Tetragonal NaYAgIn from first principles

The starting structure is that of CaCd (Pm-3m), with Cd replaced by equal parts of Ag and In and Ca replaced by equal parts of Na and Y in one ordered arrangement.

GPAW relaxed the cell in PBE, with GPAW's PBE PAW data sets, plane waves to 550 eV, Gaussian smearing of 0.1 eV. That geometry also served for r2SCAN (GPAW). A copy was also relaxed with the machine-learned potential PET-OMat-S.

Computing times, on virtual CPUs of a shared server
Method | k-points | One run
PBE (GPAW) | 10×10×5 | 70 s on 2 CPUs
r2SCAN (GPAW) | 10×10×5 | 3.4 min on 4 CPUs
PET-OMat-S | n/a | under 1 s on 1 CPU
One run is the wall time to compute the 4-atom cell from scratch, at fixed geometry with those k-points, plus any analysis of its bands, orbitals and charges, which differs between methods.

The density of states is a broadened average over interpolated bands, and can be 20% or more from the value at the Fermi level itself. The Fermi velocity is from interpolated bands, which at times puts it 10 to 20% too low.

The crystal is tetragonal (P4mm). Its primitive cell in POSCAR format:
NaYAgIn
1.0
3.6227 0 0
0 3.6227 0
0 0 7.7519
Na Y Ag In
1 1 1 1
Direct
0 0 0.5139
0 0 0.985
0.5 0.5 0.7599
0.5 0.5 0.2412

Property | Method and value
Formation energy (eV/atom) | PBE gives −0.212, PET-OMat-S gives −0.223
Volume per atom (Å³) | PBE gives 25.43, PET-OMat-S gives 25.50
Bulk modulus (GPa) | PET-OMat-S gives 19
Density of states at E_F (states/eV per atom) | PBE gives 0.65, r2SCAN gives 0.57
Highest phonon at Γ (cm⁻¹) | PET-OMat-S gives 157
Mean Fermi velocity (10⁵ m/s) | PBE gives 3.5, r2SCAN gives 4.0

It has no band gap in PBE. With 14×14×6 k-points in place of 10×10×5, PBE gives a mean Fermi velocity of 3.9 × 10⁵ m/s.

At 0 K, PBE in the program VASP finds no imaginary vibration at the zone centre, though PET-OMat-S finds a vibration that is very soft or unstable.